Relaxed structures: Ca3ZnO4

In Ca3ZnO4, a fraction x of the Ca atoms was replaced by Ba. Every composition used one cell of 8 atoms with 3 of these sites, and the atoms and the lattice relaxed.

Ca3ZnO4 (Cmmm), relaxed in PBEsol+U (VASP):
{"group": "Cmmm", "cell": {"a": 6.515, "b": 9.336, "c": 3.28}, "sites": [["Ca", "2a", 0, 0, 0], ["Ca", "4f", 0.25, 0.25, 0.5], ["O", "4h", 0.2324, 0.5, 0.5], ["O", "4i", 0, 0.2515, 0], ["Zn", "2b", 0, 0.5, 0]]}

BaCa2ZnO4 (Cmmm), unstable to distortion according to a learned potential, relaxed in PBEsol (our DFT code):
{"group": "Cmmm", "cell": {"a": 6.765, "b": 9.963, "c": 3.352}, "sites": [["Ba", "2a", 0, 0, 0], ["Ca", "4f", 0.25, 0.25, 0.5], ["O", "4h", 0.2094, 0.5, 0.5], ["O", "4i", 0, 0.2561, 0], ["Zn", "2b", 0, 0.5, 0]]}

BaCa2ZnO4 (Cmmm), unstable to distortion according to a learned potential, relaxed in PBEsol+U (VASP):
{"group": "Cmmm", "cell": {"a": 6.768, "b": 9.882, "c": 3.345}, "sites": [["Ba", "2a", 0, 0, 0], ["Ca", "4f", 0.25, 0.25, 0.5], ["O", "4h", 0.2082, 0.5, 0.5], ["O", "4i", 0, 0.2586, 0], ["Zn", "2b", 0, 0.5, 0]]}

BaCa2ZnO4 (Cmmm), unstable to distortion according to a learned potential, relaxed in LDA (SIESTA):
{"group": "Cmmm", "cell": {"a": 6.721, "b": 9.731, "c": 3.345}, "sites": [["Ba", "2a", 0, 0, 0], ["Ca", "4f", 0.25, 0.25, 0.5], ["O", "4h", 0.2102, 0.5, 0.5], ["O", "4i", 0, 0.2612, 0], ["Zn", "2b", 0, 0.5, 0]]}

Ba2CaZnO4 (Cmmm), unstable to distortion according to a learned potential, relaxed in PBEsol (our DFT code):
{"group": "Cmmm", "cell": {"a": 7.124, "b": 11.258, "c": 3.417}, "sites": [["Ba", "4f", 0.25, 0.25, 0.5], ["Ca", "2a", 0, 0, 0], ["O", "4h", 0.1972, 0.5, 0.5], ["O", "4i", 0, 0.1934, 0], ["Zn", "2b", 0, 0.5, 0]]}

Ba2CaZnO4 (Cmmm), unstable to distortion according to a learned potential, relaxed in LDA (SIESTA):
{"group": "Cmmm", "cell": {"a": 7.109, "b": 11.068, "c": 3.403}, "sites": [["Ba", "4f", 0.25, 0.25, 0.5], ["Ca", "2a", 0, 0, 0], ["O", "4h", 0.1964, 0.5, 0.5], ["O", "4i", 0, 0.1947, 0], ["Zn", "2b", 0, 0.5, 0]]}

Ba3ZnO4 (Cmmm), unstable to distortion according to a learned potential, relaxed in PBEsol (our DFT code):
{"group": "Cmmm", "cell": {"a": 7.309, "b": 11.868, "c": 3.466}, "sites": [["Ba", "2a", 0, 0, 0], ["Ba", "4f", 0.25, 0.25, 0.5], ["O", "4h", 0.1917, 0.5, 0.5], ["O", "4i", 0, 0.2101, 0], ["Zn", "2b", 0, 0.5, 0]]}

Ba3ZnO4 (Cmmm), unstable to distortion according to a learned potential, relaxed in PBEsol+U (VASP):
{"group": "Cmmm", "cell": {"a": 7.315, "b": 11.879, "c": 3.443}, "sites": [["Ba", "2a", 0, 0, 0], ["Ba", "4f", 0.25, 0.25, 0.5], ["O", "4h", 0.1895, 0.5, 0.5], ["O", "4i", 0, 0.2096, 0], ["Zn", "2b", 0, 0.5, 0]]}

Ba3ZnO4 (Cmmm), unstable to distortion according to a learned potential, relaxed in LDA (SIESTA):
{"group": "Cmmm", "cell": {"a": 7.307, "b": 11.552, "c": 3.466}, "sites": [["Ba", "2a", 0, 0, 0], ["Ba", "4f", 0.25, 0.25, 0.5], ["O", "4h", 0.1922, 0.5, 0.5], ["O", "4i", 0, 0.215, 0], ["Zn", "2b", 0, 0.5, 0]]}
